Relaxed structures: HfOS

In HfOS, every S atom was replaced by Se or Te. Each began in the structure of HfOS, and the atoms and the lattice relaxed within its symmetry.

HfOS (P4/nmm), relaxed in r2SCAN (VASP):
{"group": "P4/nmm", "origin": 2, "cell": {"a": 3.555, "c": 6.336}, "sites": [["Hf", "2c", 0.25, 0.25, 0.8045], ["O", "2a", 0.25, 0.75, 0], ["S", "2c", 0.25, 0.25, 0.3709]]}

HfOS (P4/nmm), relaxed in PBEsol (VASP):
{"group": "P4/nmm", "origin": 2, "cell": {"a": 3.532, "c": 6.294}, "sites": [["Hf", "2c", 0.25, 0.25, 0.8035], ["O", "2a", 0.25, 0.75, 0], ["S", "2c", 0.25, 0.25, 0.3732]]}

HfOS (P4/nmm), relaxed in HSE06 (VASP):
{"group": "P4/nmm", "origin": 2, "cell": {"a": 3.542, "c": 6.316}, "sites": [["Hf", "2c", 0.25, 0.25, 0.8044], ["O", "2a", 0.25, 0.75, 0], ["S", "2c", 0.25, 0.25, 0.372]]}

HfOS (P4/nmm), relaxed in ωB97X (VASP):
{"group": "P4/nmm", "origin": 2, "cell": {"a": 3.556, "c": 6.397}, "sites": [["Hf", "2c", 0.25, 0.25, 0.8046], ["O", "2a", 0.25, 0.75, 0], ["S", "2c", 0.25, 0.25, 0.3687]]}

HfOSe (P4/nmm), relaxed in r2SCAN (VASP):
{"group": "P4/nmm", "origin": 2, "cell": {"a": 3.619, "c": 6.713}, "sites": [["Hf", "2c", 0.25, 0.25, 0.8182], ["O", "2a", 0.25, 0.75, 0], ["Se", "2c", 0.25, 0.25, 0.3662]]}

HfOTe (P4/nmm), relaxed in r2SCAN (VASP):
{"group": "P4/nmm", "origin": 2, "cell": {"a": 3.618, "c": 9.263}, "sites": [["Hf", "2c", 0.25, 0.25, 0.8723], ["O", "2a", 0.25, 0.75, 0], ["Te", "2c", 0.25, 0.25, 0.3069]]}

HfOTe (P4/nmm), relaxed in PBEsol (VASP):
{"group": "P4/nmm", "origin": 2, "cell": {"a": 3.593, "c": 8.884}, "sites": [["Hf", "2c", 0.25, 0.25, 0.8668], ["O", "2a", 0.25, 0.75, 0], ["Te", "2c", 0.25, 0.25, 0.3189]]}

HfOTe (P4/nmm), relaxed in HSE06 (VASP):
{"group": "P4/nmm", "origin": 2, "cell": {"a": 3.605, "c": 9.436}, "sites": [["Hf", "2c", 0.25, 0.25, 0.8748], ["O", "2a", 0.25, 0.75, 0], ["Te", "2c", 0.25, 0.25, 0.3006]]}

HfOTe (P4/nmm), relaxed in ωB97X (VASP):
{"group": "P4/nmm", "origin": 2, "cell": {"a": 3.581, "c": 9.527}, "sites": [["Hf", "2c", 0.25, 0.25, 0.8735], ["O", "2a", 0.25, 0.75, 0], ["Te", "2c", 0.25, 0.25, 0.3011]]}

HfOSe (P4/nmm), held on the lattice of HfOS, relaxed in r2SCAN (VASP):
{"group": "P4/nmm", "origin": 2, "cell": {"a": 3.555, "c": 6.337}, "sites": [["Hf", "2c", 0.25, 0.25, 0.8111], ["O", "2a", 0.25, 0.75, 0], ["Se", "2c", 0.25, 0.25, 0.372]]}

HfOSe (P4/nmm), held on the lattice of HfOS, relaxed in PBEsol (VASP):
{"group": "P4/nmm", "origin": 2, "cell": {"a": 3.532, "c": 6.294}, "sites": [["Hf", "2c", 0.25, 0.25, 0.8104], ["O", "2a", 0.25, 0.75, 0], ["Se", "2c", 0.25, 0.25, 0.3738]]}

HfOSe (P4/nmm), held on the lattice of HfOS, relaxed in HSE06 (VASP):
{"group": "P4/nmm", "origin": 2, "cell": {"a": 3.542, "c": 6.316}, "sites": [["Hf", "2c", 0.25, 0.25, 0.8109], ["O", "2a", 0.25, 0.75, 0], ["Se", "2c", 0.25, 0.25, 0.3731]]}

HfOSe (P4/nmm), held on the lattice of HfOS, relaxed in ωB97X (VASP):
{"group": "P4/nmm", "origin": 2, "cell": {"a": 3.556, "c": 6.399}, "sites": [["Hf", "2c", 0.25, 0.25, 0.8107], ["O", "2a", 0.25, 0.75, 0], ["Se", "2c", 0.25, 0.25, 0.371]]}
